Ni2PSbS2 (P21)

Ni2PSbS2 was derived from Ni2PAsS2 (P21; itself made from NiPS by substitution) by replacing As by Sb.

Method
Structure relaxed by PBE in the program VASP. Relaxed separately: the machine-learned potential SevenNet-l3i5.

Computing times, on virtual CPUs of a shared server
Method | k-points | One run
PBE (VASP) | 6×6×6 | 2.4 min on 4 CPUs
revTPSS (VASP) | 6×6×6 | 4.7 min on 16 CPUs
SevenNet-l3i5 | n/a | under 1 s on 1 CPU
One run is the wall time to compute the 12-atom cell from scratch, at fixed geometry with those k-points, plus any analysis of its bands, orbitals and charges, which differs between methods.

The density of states is a broadened average over interpolated bands, and can be 20% or more from the value at the Fermi level itself. The properties listed below are for a state with no moment on Ni. The formation energy's elemental references include orthorhombic P and the S8 molecule. The k-mesh alone can make changes of about 3% in the density of states, so its trend here is hardly resolved.

Structure
The crystal is monoclinic, P21 (No. 4), with a = 5.777 Å, b = 5.761 Å, c = 5.808 Å, β = 90.1°. Its sites are P 2a (0.109, 0.886, 0.134); S 2a (0.379, 0.375, 0.121), 2a (0.892, 0.107, 0.353); Ni 2a (0.020, 0.499, 0.230), 2a (0.483, 0.008, 0.223); Sb 2a (0.371, 0.124, 0.627).

Properties
Property | Method and value
Formation energy (eV/atom) | PBE gives −0.300, SevenNet-l3i5 gives −0.332
Volume per atom (Å³) | PBE gives 16.11, SevenNet-l3i5 gives 16.02
Bulk modulus (GPa) | SevenNet-l3i5 gives 83
Density of states within 0.4 eV of E_F (states/eV per atom) | PBE gives 0.50

It has no band gap in PBE.

Stability
At 0 K, SevenNet-l3i5 finds no imaginary vibration at the zone centre.